Relaxed structures: Rb2Sn2SbBi

In Rb2Sn2SbBi, every Sb atom was replaced by P or As. Each began in the structure of Rb2Sn2SbBi, and the atoms and the lattice relaxed within its symmetry.

Rb2Sn2SbBi (P3m1), relaxed in PBEsol (VASP):
{"group": "P3m1", "cell": {"a": 4.469, "c": 13.491}, "sites": [["Bi", "1a", 0, 0, 0.6896], ["Rb", "1a", 0, 0, 0.0002], ["Rb", "1b", "1/3", "2/3", 0.4946], ["Sb", "1b", "1/3", "2/3", 0.1904], ["Sn", "1c", "2/3", "1/3", 0.2932], ["Sn", "1c", "2/3", "1/3", 0.7988]]}

Rb2Sn2SbBi (P3m1), relaxed in PBEsol+D3(BJ) (GPAW):
{"group": "P3m1", "cell": {"a": 4.388, "c": 13.137}, "sites": [["Bi", "1a", 0, 0, 0.6879], ["Rb", "1a", 0, 0, 0.9999], ["Rb", "1b", "1/3", "2/3", 0.4942], ["Sb", "1b", "1/3", "2/3", 0.1891], ["Sn", "1c", "2/3", "1/3", 0.295], ["Sn", "1c", "2/3", "1/3", 0.8008]]}

Rb2Sn2SbBi (P3m1), relaxed in HSE06 (VASP):
{"group": "P3m1", "cell": {"a": 4.483, "c": 13.833}, "sites": [["Bi", "1a", 0, 0, 0.691], ["Rb", "1a", 0, 0, 0.9999], ["Rb", "1b", "1/3", "2/3", 0.4945], ["Sb", "1b", "1/3", "2/3", 0.1921], ["Sn", "1c", "2/3", "1/3", 0.292], ["Sn", "1c", "2/3", "1/3", 0.7973]]}

Rb2Sn2PBi (P3m1), relaxed in PBEsol (VASP):
{"group": "P3m1", "cell": {"a": 4.263, "c": 13.399}, "sites": [["Bi", "1a", 0, 0, 0.6889], ["P", "1b", "1/3", "2/3", 0.19], ["Rb", "1a", 0, 0, 0.0197], ["Rb", "1b", "1/3", "2/3", 0.4852], ["Sn", "1c", "2/3", "1/3", 0.2767], ["Sn", "1c", "2/3", "1/3", 0.8063]]}

Rb2Sn2PBi (P3m1), relaxed in PBEsol+D3(BJ) (GPAW):
{"group": "P3m1", "cell": {"a": 4.187, "c": 13.103}, "sites": [["Bi", "1a", 0, 0, 0.6879], ["P", "1b", "1/3", "2/3", 0.1888], ["Rb", "1a", 0, 0, 0.0184], ["Rb", "1b", "1/3", "2/3", 0.4848], ["Sn", "1c", "2/3", "1/3", 0.2781], ["Sn", "1c", "2/3", "1/3", 0.8089]]}

Rb2Sn2PBi (P3m1), relaxed in HSE06 (VASP):
{"group": "P3m1", "cell": {"a": 4.294, "c": 13.6}, "sites": [["Bi", "1a", 0, 0, 0.6904], ["P", "1b", "1/3", "2/3", 0.1916], ["Rb", "1a", 0, 0, 0.0174], ["Rb", "1b", "1/3", "2/3", 0.4876], ["Sn", "1c", "2/3", "1/3", 0.2765], ["Sn", "1c", "2/3", "1/3", 0.8034]]}

Rb2Sn2AsBi (P3m1), relaxed in PBEsol (VASP):
{"group": "P3m1", "cell": {"a": 4.347, "c": 13.317}, "sites": [["As", "1b", "1/3", "2/3", 0.1887], ["Bi", "1a", 0, 0, 0.6897], ["Rb", "1a", 0, 0, 0.0137], ["Rb", "1b", "1/3", "2/3", 0.4892], ["Sn", "1c", "2/3", "1/3", 0.2817], ["Sn", "1c", "2/3", "1/3", 0.8039]]}

Rb2Sn2AsBi (P3m1), relaxed in PBEsol+D3(BJ) (GPAW):
{"group": "P3m1", "cell": {"a": 4.268, "c": 13.005}, "sites": [["As", "1b", "1/3", "2/3", 0.1874], ["Bi", "1a", 0, 0, 0.6884], ["Rb", "1a", 0, 0, 0.0127], ["Rb", "1b", "1/3", "2/3", 0.4889], ["Sn", "1c", "2/3", "1/3", 0.2832], ["Sn", "1c", "2/3", "1/3", 0.8062]]}

Rb2Sn2AsBi (P3m1), relaxed in HSE06 (VASP):
{"group": "P3m1", "cell": {"a": 4.361, "c": 13.635}, "sites": [["As", "1b", "1/3", "2/3", 0.1906], ["Bi", "1a", 0, 0, 0.6909], ["Rb", "1a", 0, 0, 0.0129], ["Rb", "1b", "1/3", "2/3", 0.4899], ["Sn", "1c", "2/3", "1/3", 0.2809], ["Sn", "1c", "2/3", "1/3", 0.8017]]}

Rb2Sn2AsBi (P3m1), held on the lattice of Rb2Sn2SbBi, relaxed in r2SCAN (VASP):
{"group": "P3m1", "cell": {"a": 4.513, "c": 13.674}, "sites": [["As", "1b", "1/3", "2/3", 0.1915], ["Bi", "1a", 0, 0, 0.6914], ["Rb", "1a", 0, 0, 0.0151], ["Rb", "1b", "1/3", "2/3", 0.4897], ["Sn", "1c", "2/3", "1/3", 0.2794], ["Sn", "1c", "2/3", "1/3", 0.7997]]}

Rb2Sn2AsBi (P3m1), held on the lattice of Rb2Sn2SbBi, relaxed in PBEsol (VASP):
{"group": "P3m1", "cell": {"a": 4.469, "c": 13.49}, "sites": [["As", "1b", "1/3", "2/3", 0.1903], ["Bi", "1a", 0, 0, 0.6908], ["Rb", "1a", 0, 0, 0.0156], ["Rb", "1b", "1/3", "2/3", 0.4894], ["Sn", "1c", "2/3", "1/3", 0.2797], ["Sn", "1c", "2/3", "1/3", 0.8009]]}

Rb2Sn2AsBi (P3m1), held on the lattice of Rb2Sn2SbBi, relaxed in PBEsol+D3(BJ) (GPAW):
{"group": "P3m1", "cell": {"a": 4.388, "c": 13.136}, "sites": [["As", "1b", "1/3", "2/3", 0.189], ["Bi", "1a", 0, 0, 0.6896], ["Rb", "1a", 0, 0, 0.0139], ["Rb", "1b", "1/3", "2/3", 0.4889], ["Sn", "1c", "2/3", "1/3", 0.2818], ["Sn", "1c", "2/3", "1/3", 0.8038]]}

Rb2Sn2AsBi (P3m1), held on the lattice of Rb2Sn2SbBi, relaxed in HSE06 (VASP):
{"group": "P3m1", "cell": {"a": 4.483, "c": 13.833}, "sites": [["As", "1b", "1/3", "2/3", 0.1919], ["Bi", "1a", 0, 0, 0.6919], ["Rb", "1a", 0, 0, 0.015], ["Rb", "1b", "1/3", "2/3", 0.4903], ["Sn", "1c", "2/3", "1/3", 0.2789], ["Sn", "1c", "2/3", "1/3", 0.7989]]}
